Relaxed structures: Mg3HfTi2Ag6

A uniaxial stress strained Mg3HfTi2Ag6 along [100]. Positive strain is tensile. Indices refer to the conventional cell of the ordered crystal (Cmmm). On the tetragonal axes of the simpler crystal in which Ti and Hf aren't told apart, [100] is of the type <110>. The atoms and the rest of the lattice relaxed, so that the only stress is the imposed one.

Mg3HfTi2Ag6 (Cmmm), spin-polarized, relaxed in r2SCAN:
{"group": "Cmmm", "cell": {"a": 4.348, "b": 13.023, "c": 7.621}, "sites": [["Ag", "4k", 0, 0, 0.2458], ["Ag", "8n", 0, 0.3325, 0.2443], ["Hf", "2c", 0, 0.5, 0.5], ["Mg", "2b", 0, 0.5, 0], ["Mg", "4i", 0, 0.1658, 0], ["Ti", "4j", 0, 0.171, 0.5]]}

Mg3HfTi2Ag6 (Cmmm), spin-polarized, relaxed in PBEsol:
{"group": "Cmmm", "cell": {"a": 4.309, "b": 12.959, "c": 7.53}, "sites": [["Ag", "4k", 0, 0, 0.2482], ["Ag", "8n", 0, 0.3325, 0.2465], ["Hf", "2c", 0, 0.5, 0.5], ["Mg", "2b", 0, 0.5, 0], ["Mg", "4i", 0, 0.1658, 0], ["Ti", "4j", 0, 0.1723, 0.5]]}

Mg3HfTi2Ag6 (Cmmm), -2% uniaxial strain along [100], spin-polarized, relaxed in r2SCAN:
{"group": "Cmmm", "cell": {"a": 4.261, "b": 12.974, "c": 7.778}, "sites": [["Ag", "4k", 0, 0, 0.2454], ["Ag", "8n", 0, 0.3327, 0.2446], ["Hf", "2c", 0, 0.5, 0.5], ["Mg", "2b", 0, 0.5, 0], ["Mg", "4i", 0, 0.1661, 0], ["Ti", "4j", 0, 0.1713, 0.5]]}

Mg3HfTi2Ag6 (Cmmm), -2% uniaxial strain along [100], spin-polarized, relaxed in PBEsol:
{"group": "Cmmm", "cell": {"a": 4.222, "b": 12.91, "c": 7.665}, "sites": [["Ag", "4k", 0, 0, 0.2475], ["Ag", "8n", 0, 0.3326, 0.2467], ["Hf", "2c", 0, 0.5, 0.5], ["Mg", "2b", 0, 0.5, 0], ["Mg", "4i", 0, 0.166, 0], ["Ti", "4j", 0, 0.173, 0.5]]}

Mg3HfTi2Ag6 (Cmmm), -1% uniaxial strain along [100], spin-polarized, relaxed in r2SCAN:
{"group": "Cmmm", "cell": {"a": 4.304, "b": 13.004, "c": 7.694}, "sites": [["Ag", "4k", 0, 0, 0.2455], ["Ag", "8n", 0, 0.3326, 0.2444], ["Hf", "2c", 0, 0.5, 0.5], ["Mg", "2b", 0, 0.5, 0], ["Mg", "4i", 0, 0.166, 0], ["Ti", "4j", 0, 0.1712, 0.5]]}

Mg3HfTi2Ag6 (Cmmm), -1% uniaxial strain along [100], spin-polarized, relaxed in PBEsol:
{"group": "Cmmm", "cell": {"a": 4.265, "b": 12.939, "c": 7.595}, "sites": [["Ag", "4k", 0, 0, 0.2478], ["Ag", "8n", 0, 0.3325, 0.2467], ["Hf", "2c", 0, 0.5, 0.5], ["Mg", "2b", 0, 0.5, 0], ["Mg", "4i", 0, 0.1659, 0], ["Ti", "4j", 0, 0.1726, 0.5]]}

Mg3HfTi2Ag6 (Cmmm), +1% uniaxial strain along [100], spin-polarized, relaxed in r2SCAN:
{"group": "Cmmm", "cell": {"a": 4.391, "b": 13.016, "c": 7.571}, "sites": [["Ag", "4k", 0, 0, 0.2462], ["Ag", "8n", 0, 0.3325, 0.2441], ["Hf", "2c", 0, 0.5, 0.5], ["Mg", "2b", 0, 0.5, 0], ["Mg", "4i", 0, 0.1657, 0], ["Ti", "4j", 0, 0.171, 0.5]]}

Mg3HfTi2Ag6 (Cmmm), +1% uniaxial strain along [100], spin-polarized, relaxed in PBEsol:
{"group": "Cmmm", "cell": {"a": 4.351, "b": 12.967, "c": 7.477}, "sites": [["Ag", "4k", 0, 0, 0.2487], ["Ag", "8n", 0, 0.3324, 0.2463], ["Hf", "2c", 0, 0.5, 0.5], ["Mg", "2b", 0, 0.5, 0], ["Mg", "4i", 0, 0.1657, 0], ["Ti", "4j", 0, 0.1721, 0.5]]}

Mg3HfTi2Ag6 (Cmmm), +2% uniaxial strain along [100], spin-polarized, relaxed in r2SCAN:
{"group": "Cmmm", "cell": {"a": 4.435, "b": 13.005, "c": 7.527}, "sites": [["Ag", "4k", 0, 0, 0.2467], ["Ag", "8n", 0, 0.3324, 0.2439], ["Hf", "2c", 0, 0.5, 0.5], ["Mg", "2b", 0, 0.5, 0], ["Mg", "4i", 0, 0.1656, 0], ["Ti", "4j", 0, 0.1709, 0.5]]}

Mg3HfTi2Ag6 (Cmmm), +2% uniaxial strain along [100], spin-polarized, relaxed in PBEsol:
{"group": "Cmmm", "cell": {"a": 4.395, "b": 12.975, "c": 7.426}, "sites": [["Ag", "4k", 0, 0, 0.2494], ["Ag", "8n", 0, 0.3324, 0.2462], ["Hf", "2c", 0, 0.5, 0.5], ["Mg", "2b", 0, 0.5, 0], ["Mg", "4i", 0, 0.1656, 0], ["Ti", "4j", 0, 0.172, 0.5]]}

Mg3HfTi2Ag6 (Cmmm), +2% uniaxial strain along [100], other dimensions held, spin-polarized, relaxed in r2SCAN:
{"group": "Cmmm", "cell": {"a": 4.435, "b": 13.023, "c": 7.621}, "sites": [["Ag", "4k", 0, 0, 0.2477], ["Ag", "8n", 0, 0.3325, 0.2449], ["Hf", "2c", 0, 0.5, 0.5], ["Mg", "2b", 0, 0.5, 0], ["Mg", "4i", 0, 0.1656, 0], ["Ti", "4j", 0, 0.171, 0.5]]}

Mg3HfTi2Ag6 (Cmmm), +2% uniaxial strain along [100], other dimensions held, spin-polarized, relaxed in PBEsol:
{"group": "Cmmm", "cell": {"a": 4.395, "b": 12.957, "c": 7.532}, "sites": [["Ag", "4k", 0, 0, 0.2504], ["Ag", "8n", 0, 0.3325, 0.2473], ["Hf", "2c", 0, 0.5, 0.5], ["Mg", "2b", 0, 0.5, 0], ["Mg", "4i", 0, 0.1656, 0], ["Ti", "4j", 0, 0.1722, 0.5]]}
